Relaxed structures: Ge5Si9

One point defect at a time was put into Ge5Si9: Si vacancy (site 5 of 9); Ge vacancy (site 2 of 5); Ge vacancy (site 5 of 5). The perfect cell has 42 atoms. Its lattice was held, and the atoms relaxed.

A neutral Si vacancy (site 5 of 9) in Ge5Si9 (R3m), 42-atom cell, relaxed in PBEsol (Quantum ESPRESSO):
41
Lattice="-5.844 -3.3741 0 0 -6.7481 0 1.948 1.1247 22.2453" pbc="T T T"
Ge -3.9 -8.996 0.787
Ge -1.946 -5.622 0.77
Ge -0.001 -2.254 0.787
Ge -1.949 -7.87 1.694
Ge -3.894 -4.501 1.694
Ge -0.003 -4.501 1.715
Si -1.95 -7.872 4.116
Si -3.897 -4.501 4.116
Si -0.004 -4.501 4.145
Si -3.89 -6.745 4.91
Si -1.961 -3.368 4.911
Si -0.001 -0.014 4.911
Si -3.888 -6.743 7.295
Si -1.967 -3.367 7.297
Si -0.004 -0.02 7.297
Si -3.937 -8.979 8.087
Si -1.918 -5.606 8.079
Si -0.004 -2.294 8.087
Ge -4.155 -8.85 10.543
Ge -1.703 -5.482 10.53
Ge -0.002 -2.548 10.543
Si -3.898 -4.5 11.082
Si -1.95 -1.126 11.082
Si 0.009 -4.494 13.064
Si -3.891 -4.496 13.415
Si -1.943 -1.121 13.415
Si -3.935 -6.771 14.079
Si 0.005 -6.692 14.074
Si -1.897 -3.398 14.074
Ge -3.92 -6.762 16.516
Ge 0.004 -6.712 16.512
Ge -1.915 -3.389 16.512
Si -1.958 -5.629 17.347
Si -3.877 -2.256 17.347
Si 0.003 -2.23 17.347
Ge -1.953 -5.626 19.772
Ge -3.886 -2.254 19.772
Ge 0.001 -2.239 19.772
Si -1.948 -7.871 20.621
Si -3.894 -4.5 20.621
Si 0.003 -4.497 20.597

A neutral Ge vacancy (site 2 of 5) in Ge5Si9 (R3m), 42-atom cell, relaxed in PBEsol (Quantum ESPRESSO):
41
Lattice="-5.844 -3.3741 0 0 -6.7481 0 1.948 1.1247 22.2453" pbc="T T T"
Ge -1.953 -5.605 0.665
Ge -3.871 -2.294 0.694
Ge -0.033 -2.294 0.695
Ge -1.953 -7.872 1.602
Ge -3.913 -4.538 1.611
Ge 0.008 -4.538 1.611
Si -3.907 -4.546 4.036
Si 0 -4.547 4.036
Si -1.954 -1.155 4.03
Si -3.903 -6.792 4.825
Si -1.953 -3.416 4.802
Si -0.005 -0.046 4.829
Si -3.905 -6.804 7.206
Si -1.953 -3.429 7.19
Si -0.007 -0.06 7.211
Si -1.957 -5.679 7.98
Si -3.9 -2.309 7.981
Si -0.009 -2.311 7.997
Ge -1.958 -5.691 10.407
Ge -3.899 -2.319 10.408
Ge -0.009 -2.326 10.436
Si -3.899 -4.564 11.252
Si -0.007 -4.59 11.255
Si -1.96 -1.188 11.254
Si -3.898 -4.588 13.628
Si -0.007 -4.621 13.633
Si -1.962 -1.212 13.63
Si -3.933 -6.83 14.401
Si -1.928 -3.456 14.396
Si -0.007 -0.146 14.462
Ge -4.155 -6.711 16.842
Ge -1.711 -3.343 16.835
Si -0.007 -0.268 16.879
Si -1.947 -5.721 17.414
Si -3.911 -2.344 17.416
Ge -0.003 -2.202 19.381
Ge -1.954 -5.63 19.802
Ge -3.899 -2.256 19.803
Si -3.95 -4.531 20.525
Si -0.005 -4.418 20.48
Si -1.901 -1.157 20.523

A neutral Ge vacancy (site 5 of 5) in Ge5Si9 (R3m), 42-atom cell, relaxed in PBEsol (Quantum ESPRESSO):
41
Lattice="-5.844 -3.3741 0 0 -6.7481 0 1.948 1.1247 22.2453" pbc="T T T"
Ge -4.283 -8.785 1.02
Ge -1.583 -5.413 0.998
Ge -0.009 -2.691 1.02
Ge -1.955 -7.874 1.547
Ge -3.901 -4.504 1.547
Si 0.015 -4.49 3.795
Si -1.94 -7.867 3.956
Si -3.887 -4.495 3.956
Si -3.903 -6.752 4.675
Si 0.009 -6.72 4.666
Si -1.919 -3.38 4.666
Si -3.91 -6.756 7.061
Si 0.006 -6.72 7.055
Si -1.921 -3.383 7.055
Si -1.951 -5.625 7.835
Si -3.88 -2.253 7.834
Si 0.005 -2.234 7.834
Ge -1.95 -5.624 10.266
Ge -3.887 -2.252 10.265
Ge 0.002 -2.24 10.265
Si -1.947 -7.87 11.108
Si -3.893 -4.499 11.108
Si 0.004 -4.496 11.091
Si -1.951 -7.871 13.48
Si -3.896 -4.502 13.48
Si 0.002 -4.498 13.467
Si -3.899 -6.75 14.273
Si -0.001 -6.747 14.252
Si -1.948 -3.376 14.252
Ge -3.901 -6.751 16.711
Ge -0.003 -6.748 16.678
Ge -1.95 -3.377 16.678
Si -1.941 -5.619 17.533
Si -3.898 -2.266 17.534
Si -0.016 -2.242 17.534
Ge -1.944 -5.621 19.956
Ge -3.902 -2.271 19.957
Ge -0.022 -2.244 19.957
Si -1.991 -7.857 20.819
Si -3.904 -4.544 20.819
Si 0.026 -4.484 20.807
